Ir5RhAl6 (Cmmm)

The starting structure is a calculated one from the Alexandria database (agm006133855).

r2SCAN: meta-GGA DFT (our DFT code), gave the structure
HSE06: hybrid DFT (our DFT code), at the r2SCAN geometry
PBEsol: plane-wave DFT (our DFT code), relaxed for itself
SevenNet-0: machine-learned potential, relaxed for itself

Computing times, on virtual CPUs of a shared AMD EPYC server
Method | k-points | One run
r2SCAN (our DFT code) | 8×8×5 | 69 s on 1 CPU
r2SCAN (VASP) | 8×8×5 | not given
PBEsol (our DFT code) | 8×8×5 | 39 s on 1 CPU
MS0 (VASP) | 8×8×5 | not given
r2SCAN+SOC (our DFT code) | 8×8×5 | 79 s on 2 CPUs
HSE06 (our DFT code) | 8×8×5 | 50 s on 8 CPUs
HISS (our DFT code) | 8×8×5 | 48 s on 8 CPUs
SevenNet-0 | n/a | under 1 s on 1 CPU
PBEsol+DMFT (w2dynamics) | 8×6×8 | not given
One run is the wall time to compute the 12-atom cell from scratch, at fixed geometry with those k-points, plus any analysis of its bands, orbitals and charges, which differs between methods. DMFT's k-points and times are for primitive cells, which can have fewer atoms, and one run covers its bands and all the iterations of its loop.

HSE06 tends to make a metal's bands too wide and its moments too large, so a GGA is often nearer to measurement. The density of states is a broadened average over interpolated bands, and can be 20% or more from the value at the Fermi level itself.

The crystal is orthorhombic (Cmmm). Its primitive cell in extended XYZ format, in Å:
12
Lattice="2.1159 -6.3491 0 2.1159 6.3491 0 0 0 5.9728" pbc="T T T"
Al 2.116 0 1.484
Al 2.116 0 4.489
Al 2.116 -4.241 1.487
Al 2.116 4.241 4.486
Al 2.116 4.241 1.487
Al 2.116 -4.241 4.486
Rh 0 0 0
Ir 0 0 2.986
Ir 2.116 -2.115 0
Ir 2.116 2.115 0
Ir 2.116 -2.118 2.986
Ir 2.116 2.118 2.986

Property | r2SCAN | HSE06 | PBEsol | SevenNet-0
Formation energy (eV/atom) | −1.060 | n/a | −0.956 | −0.977
Volume per atom (Å³) | 13.37 | n/a | 13.32 | 13.72
Bulk modulus (GPa) | n/a | n/a | 241 | 229
Density of states within 0.4 eV of E_F (states/eV per atom) | 0.29 | 0.19 | 0.32 | n/a
Shear modulus (GPa) | n/a | n/a | 114 | 36
Debye temperature from elasticity (K) | n/a | n/a | 420 | 240
Highest phonon at Γ (cm⁻¹) | n/a | n/a | 437 | 399

It has no band gap in r2SCAN. It has none in HSE06 or HISS either. Dynamical mean-field theory (PBEsol+DMFT in w2dynamics; U = 4.5 eV and J = 0.67 eV on Rh d) describes the paramagnet at 600 K. Such results depend on U and J. The paramagnet is a Fermi liquid. It has a mass enhancement of 1.0 and no large unscreened d moment.

At 0 K, PBEsol finds no imaginary vibration at the zone centre.